Cubic CoZnFe4O8 from first principles

The starting structure is Materials Project mp-1215623.

VASP relaxed the atoms and the lattice in PBE+U, with PBE PAW potentials (O, Fe_pv, Co, Zn), a 520 eV cutoff, Gaussian smearing of 0.05 eV, U = 5.3 eV on Fe d, U = 3.32 eV on Co d and 5×5×5 k-points along the computed cell's own vectors. r2SCAN was run once at that geometry, with no U, from the same starting spins. The spins are collinear and spin–orbit coupling is left out, so no moment has an orbital part. An atom's moment is the part within a sphere round it, so the atoms' moments needn't add up to the cell's. In a test, such moments on V to Ni lay typically 0.2 to 0.4 μB from measured ordered moments. In a test, a search of spin orders like the one below ended with antiparallel spins for three in four known antiferromagnets, and with parallel ones for seven in eight ferromagnets.

Computing times, on virtual CPUs of a shared Intel Xeon server
Method | k-points | Work | Runs | Total CPU time
PBE+U (VASP) | 5×5×5 | 1 cell of 14 atoms, relaxed | 12 | 52 min
r2SCAN (VASP) | 5×5×5 | 1 cell of 14 atoms, fixed geometry | 1 | 12 min
A total includes any relaxation, mostly from another method's geometry, and further runs for band edges, spin states, other properties or references, whose cells and meshes can differ.

The PBE+U formation energy is against the pure elements, each relaxed by the same method but with no U on Fe or Co. It includes the fitted corrections of Wang et al. (2021) that the Materials Project uses: −0.687 eV for each O, −2.256 eV for each Fe and −1.638 eV for each Co. In a test on known compounds, such values lay typically 0.05 eV per atom from measured enthalpies, and over 0.18 in one case of ten. It doesn't show whether the crystal is stable against other compounds.

The crystal is cubic, F-43m (No. 216), with a = 8.529 Å. These and the sites are of the conventional cell, and the computed one has 14 atoms.

Element | Site | Position | Spin moment in PBE+U (μB) | Spin moment in r2SCAN (μB)
O | 16e | 0.1354, 0.1354, 0.1354 | 0.26 | 0.33
O | 16e | 0.1152, 0.1152, 0.6152 | 0.22 | 0.27
Fe | 16e | 0.1248, 0.1248, 0.3752 | 4.30 | 4.13
Co | 4d | 1/4, 1/4, 3/4 | −2.60 | −2.48
Zn | 4a | 0, 0, 0 | 0.05 | 0.06

Property | Method and value
Net spin moment of the 14-atom cell | PBE+U gives 17.00 μB, r2SCAN gives 16.97 μB
Formation energy | PBE+U gives −1.688 eV/atom
Volume | PBE+U gives 11.08 Å³ per atom

In PBE+U the state given has antiparallel spins that don't cancel, and a gap at the computed k-points. Its spins started with sizes of 5 μB on Fe and 0.6 μB on Co. The crystal was first relaxed from a start with parallel spins, and two other patterns of signs were then tried at that geometry. The lower lay 56 meV per atom of Co or Fe below the first state, so it was relaxed in its turn and is the one given. The first had parallel spins, with a net moment of 23.00 μB for this cell. An order that wasn't tried may lie lower. The relaxation kept the symmetry of the atoms and their starting spins. Any distortions of under 0.02 Å were then averaged out.

The measured saturation moment per atom is 0.8286 μB at 4 K (Szatmari et al., 2022; on samples of about this composition whose sites are disordered; it includes the orbital moment), while PBE+U gives 1.21 μB.